Relaxed structures: TiVGe

In TiVGe, every V atom was replaced by Nb or Ta. Each began in the structure of TiVGe, and the atoms and the lattice relaxed within its symmetry.

TiVGe (I4/mmm), relaxed in OFR2 (VASP):
{"group": "I4/mmm", "cell": {"a": 3.583, "c": 13.841}, "sites": [["Ge", "4e", 0, 0, 0.3645], ["Ti", "4e", 0, 0, 0.1752], ["V", "4c", 0, 0.5, 0]]}

TiVGe (I4/mmm), relaxed in r2SCAN+rVV10 (our DFT code):
{"group": "I4/mmm", "cell": {"a": 3.583, "c": 13.882}, "sites": [["Ge", "4e", 0, 0, 0.3647], ["Ti", "4e", 0, 0, 0.1756], ["V", "4c", 0, 0.5, 0]]}

TiVGe (I4/mmm), relaxed in HSE12s (our DFT code):
{"group": "I4/mmm", "cell": {"a": 3.564, "c": 13.905}, "sites": [["Ge", "4e", 0, 0, 0.3654], ["Ti", "4e", 0, 0, 0.1773], ["V", "4c", 0, 0.5, 0]]}

TiVGe (I4/mmm), relaxed in rev-vdW-DF2 (CP2K):
{"group": "I4/mmm", "cell": {"a": 3.603, "c": 13.987}, "sites": [["Ge", "4e", 0, 0, 0.3638], ["Ti", "4e", 0, 0, 0.1755], ["V", "4c", 0, 0.5, 0]]}

TiNbGe (I4/mmm), relaxed in OFR2 (VASP):
{"group": "I4/mmm", "cell": {"a": 3.756, "c": 14.193}, "sites": [["Ge", "4e", 0, 0, 0.3565], ["Nb", "4c", 0, 0.5, 0], ["Ti", "4e", 0, 0, 0.1739]]}

TiNbGe (I4/mmm), relaxed in r2SCAN+rVV10 (our DFT code):
{"group": "I4/mmm", "cell": {"a": 3.762, "c": 14.253}, "sites": [["Ge", "4e", 0, 0, 0.3566], ["Nb", "4c", 0, 0.5, 0], ["Ti", "4e", 0, 0, 0.1745]]}

TiTaGe (I4/mmm), relaxed in OFR2 (VASP):
{"group": "I4/mmm", "cell": {"a": 3.781, "c": 14.108}, "sites": [["Ge", "4e", 0, 0, 0.3567], ["Ta", "4c", 0, 0.5, 0], ["Ti", "4e", 0, 0, 0.1728]]}

TiTaGe (I4/mmm), relaxed in r2SCAN+rVV10 (our DFT code):
{"group": "I4/mmm", "cell": {"a": 3.78, "c": 14.158}, "sites": [["Ge", "4e", 0, 0, 0.3573], ["Ta", "4c", 0, 0.5, 0], ["Ti", "4e", 0, 0, 0.1734]]}

TiTaGe (I4/mmm), relaxed in HSE12s (our DFT code):
{"group": "I4/mmm", "cell": {"a": 3.794, "c": 14.085}, "sites": [["Ge", "4e", 0, 0, 0.3573], ["Ta", "4c", 0, 0.5, 0], ["Ti", "4e", 0, 0, 0.1734]]}

TiTaGe (I4/mmm), relaxed in HSE06 (our DFT code):
{"group": "I4/mmm", "cell": {"a": 3.794, "c": 14.121}, "sites": [["Ge", "4e", 0, 0, 0.3573], ["Ta", "4c", 0, 0.5, 0], ["Ti", "4e", 0, 0, 0.1735]]}

TiTaGe (I4/mmm), relaxed in rev-vdW-DF2 (CP2K):
{"group": "I4/mmm", "cell": {"a": 3.801, "c": 14.27}, "sites": [["Ge", "4e", 0, 0, 0.3562], ["Ta", "4c", 0, 0.5, 0], ["Ti", "4e", 0, 0, 0.1729]]}

TiNbGe (I4/mmm), held on the lattice of TiVGe, relaxed in r2SCAN (our DFT code):
{"group": "I4/mmm", "cell": {"a": 3.593, "c": 13.913}, "sites": [["Ge", "4e", 0, 0, 0.3552], ["Nb", "4c", 0, 0.5, 0], ["Ti", "4e", 0, 0, 0.1763]]}

TiNbGe (I4/mmm), held on the lattice of TiVGe, relaxed in PBEsol (our DFT code):
{"group": "I4/mmm", "cell": {"a": 3.562, "c": 13.845}, "sites": [["Ge", "4e", 0, 0, 0.3552], ["Nb", "4c", 0, 0.5, 0], ["Ti", "4e", 0, 0, 0.1765]]}

TiNbGe (I4/mmm), held on the lattice of TiVGe, relaxed in OFR2 (VASP):
{"group": "I4/mmm", "cell": {"a": 3.582, "c": 13.84}, "sites": [["Ge", "4e", 0, 0, 0.3551], ["Nb", "4c", 0, 0.5, 0], ["Ti", "4e", 0, 0, 0.1759]]}

TiNbGe (I4/mmm), held on the lattice of TiVGe, relaxed in r2SCAN+rVV10 (our DFT code):
{"group": "I4/mmm", "cell": {"a": 3.583, "c": 13.882}, "sites": [["Ge", "4e", 0, 0, 0.3552], ["Nb", "4c", 0, 0.5, 0], ["Ti", "4e", 0, 0, 0.1764]]}

TiNbGe (I4/mmm), held on the lattice of TiVGe, relaxed in HSE06 (our DFT code):
{"group": "I4/mmm", "cell": {"a": 3.569, "c": 13.924}, "sites": [["Ge", "4e", 0, 0, 0.3558], ["Nb", "4c", 0, 0.5, 0], ["Ti", "4e", 0, 0, 0.1773]]}
